Crystal record: HgVS2 (Pmc21)

The starting structure is a calculated one from the Alexandria database (agm003139071).

Our DFT code relaxed the cell in rVV10, with our DFT code's soft PAW datasets, plane waves to 420 eV, Gaussian smearing of 0.1 eV. That geometry also served for the hybrid HSE06+D3(BJ) (our DFT code) and r2SCAN+D3(BJ) (VASP).

Computing times, on virtual CPUs of a shared AMD EPYC server
Method | k-points | One run
rVV10 (our DFT code) | 5×13×7 | 2.7 min on 1 CPU
r2SCAN+D3(BJ) (VASP) | 5×13×7 | not given
v2-sregTM (VASP) | 5×13×7 | not given
HISS (our DFT code) | 5×12×7 | 2.5 min on 16 CPUs
HSE06+D3(BJ) (our DFT code) | 5×12×7 | 3.8 min on 16 CPUs
One run is the wall time to compute the 8-atom cell from scratch, at fixed geometry with those k-points, plus any analysis of its bands, orbitals and charges, which differs between methods.

The formation energy's elemental references include the S8 molecule. HSE06+D3(BJ) tends to make a metal's bands too wide and its moments too large, so a GGA is often nearer to measurement. The density of states is a broadened average over interpolated bands, and can be 20% or more from the value at the Fermi level itself. The spins were started parallel. The geometry comes from the rVV10 functional, which tends to make lattice constants too large, by up to about 3%.

The crystal is orthorhombic, Pmc21 (No. 26), with a = 9.107 Å, b = 3.212 Å, c = 5.623 Å. Its sites are S 4c (0.338, 0.748, 0.481); V 2b (1/2, 0.248, 0.313); Hg 2a (0, 0.024, 0.000).

Property | Method and value
Formation energy (eV/atom) | rVV10 gives −0.766
Spin moment per atom (μB) | rVV10 gives 0.15, HSE06+D3(BJ) gives 0.31, r2SCAN+D3(BJ) gives 0.19
Volume per atom (Å³) | rVV10 gives 20.56
Bulk modulus (GPa) | rVV10 gives 46
Density of states within 0.4 eV of E_F (states/eV per atom) | rVV10 gives 0.47, HSE06+D3(BJ) gives 0.17, r2SCAN+D3(BJ) gives 0.36
Shear modulus (GPa) | rVV10 gives 16

It has no band gap in rVV10, and the states at the Fermi level are mainly V d. It has none in HISS or HSE06+D3(BJ) either. Local-orbital LDA in the program CP2K disagrees on the density of states within 0.4 eV of E_F, giving 0.61 states/eV per atom.

At 0 K, rVV10 finds no imaginary vibration at the zone centre.